Relaxed structures: W3ReS5Se3

In W3ReS5Se3, every Re atom was replaced by Nb or Pt. Each began in the structure of W3ReS5Se3, and the atoms and the lattice relaxed within its symmetry.

W3ReS5Se3 (P3m1), unstable to distortion according to a learned potential, relaxed in r2SCAN+D3(BJ) (VASP):
{"group": "P3m1", "cell": {"a": 3.21, "c": 25.267}, "sites": [["Re", "1a", 0, 0, 0.3653], ["S", "1a", 0, 0, 0.0636], ["S", "1a", 0, 0, 0.1861], ["S", "1a", 0, 0, 0.6898], ["S", "1c", "2/3", "1/3", 0.3072], ["S", "1c", "2/3", "1/3", 0.9424], ["Se", "1a", 0, 0, 0.5613], ["Se", "1c", "2/3", "1/3", 0.4348], ["Se", "1c", "2/3", "1/3", 0.814], ["W", "1a", 0, 0, 0.8816], ["W", "1c", "2/3", "1/3", 0.1249], ["W", "1c", "2/3", "1/3", 0.6291]]}

W3ReS5Se3 (P3m1), unstable to distortion according to a learned potential, relaxed in rev-vdW-DF2 (VASP):
{"group": "P3m1", "cell": {"a": 3.204, "c": 25.378}, "sites": [["Re", "1a", 0, 0, 0.3642], ["S", "1a", 0, 0, 0.0626], ["S", "1a", 0, 0, 0.186], ["S", "1a", 0, 0, 0.6913], ["S", "1c", "2/3", "1/3", 0.3055], ["S", "1c", "2/3", "1/3", 0.9432], ["Se", "1a", 0, 0, 0.5615], ["Se", "1c", "2/3", "1/3", 0.4358], ["Se", "1c", "2/3", "1/3", 0.8136], ["W", "1a", 0, 0, 0.8819], ["W", "1c", "2/3", "1/3", 0.1244], ["W", "1c", "2/3", "1/3", 0.63]]}

W3NbS5Se3 (P3m1), relaxed in rev-vdW-DF2 (VASP):
{"group": "P3m1", "cell": {"a": 3.254, "c": 25.121}, "sites": [["Nb", "1a", 0, 0, 0.3661], ["S", "1a", 0, 0, 0.0625], ["S", "1a", 0, 0, 0.1857], ["S", "1a", 0, 0, 0.691], ["S", "1c", "2/3", "1/3", 0.3037], ["S", "1c", "2/3", "1/3", 0.9429], ["Se", "1a", 0, 0, 0.5616], ["Se", "1c", "2/3", "1/3", 0.4367], ["Se", "1c", "2/3", "1/3", 0.8136], ["W", "1a", 0, 0, 0.882], ["W", "1c", "2/3", "1/3", 0.1241], ["W", "1c", "2/3", "1/3", 0.63]]}

W3PtS5Se3 (P3m1), relaxed in rev-vdW-DF2 (VASP):
{"group": "P3m1", "cell": {"a": 3.24, "c": 25.249}, "sites": [["Pt", "1a", 0, 0, 0.3591], ["S", "1a", 0, 0, 0.064], ["S", "1a", 0, 0, 0.1871], ["S", "1a", 0, 0, 0.6924], ["S", "1c", "2/3", "1/3", 0.3012], ["S", "1c", "2/3", "1/3", 0.9442], ["Se", "1a", 0, 0, 0.5631], ["Se", "1c", "2/3", "1/3", 0.4335], ["Se", "1c", "2/3", "1/3", 0.8151], ["W", "1a", 0, 0, 0.8832], ["W", "1c", "2/3", "1/3", 0.1256], ["W", "1c", "2/3", "1/3", 0.6313]]}
